Sr3CaAu8Al4 (Imm2)

Sr3CaAu8Al4 was modelled from CaCu2Al (P63/mmc) by replacing Cu by Au, then replacing 75% of the Ca by Sr in an ordered pattern.

Method
The geometry is from r2SCAN (VASP, 450 eV cutoff) under symmetry constraints. Values from PBEsol (VASP) and the machine-learned potential PET-OMat-S follow a separate relaxation.

Computing times, on virtual CPUs of a shared Intel Xeon server
Method | k-points | One run
r2SCAN (VASP) | 8×8×8 | 4.2 min on 16 CPUs
PBEsol (VASP) | 8×8×8 | 2.9 min on 12 CPUs
PET-OMat-S | n/a | under 1 s on 1 CPU
One run is the wall time to compute the 16-atom cell from scratch, at fixed geometry with those k-points, plus any analysis of its bands, orbitals and charges, which differs between methods.

The density of states is a broadened average over interpolated bands, and can be 20% or more from the value at the Fermi level itself.

Properties
Method | Formation energy (eV/atom) | Volume per atom (Å³) | Bulk modulus (GPa) | Density of states within 0.4 eV of E_F (states/eV per atom)
r2SCAN | −0.697 | 23.08 | n/a | 0.41
PBEsol | −0.639 | 22.46 | n/a | 0.44
PET-OMat-S | −0.667 | 23.79 | 56 | n/a

It has no band gap in r2SCAN, and the states at the Fermi level are mainly Au p and Au d.

Stability
At 0 K, PET-OMat-S finds no imaginary vibration in a supercell of 64 atoms. Its r2SCAN energy of mixing from CaAu2Al and SrAu2Al in the P63/mmc structure is +8 meV/atom.

Structure
{"space_group": "Imm2 (No. 44)", "abc_angstrom": [4.468, 21.309, 7.758], "angles": [90, 90, 90], "sites": [["Al", "4d", 0, 0.3775, 0.0011], ["Al", "4d", 0, 0.123, 0.999], ["Sr", "2b", 0.5, 0, 0.1699], ["Ca", "2a", 0, 0, 0.6658], ["Sr", "4d", 0, 0.2509, 0.333], ["Au", "4d", 0, 0.3481, 0.6646], ["Au", "4d", 0, 0.1504, 0.6683], ["Au", "4d", 0, 0.0959, 0.3351], ["Au", "4d", 0, 0.4088, 0.3312]]}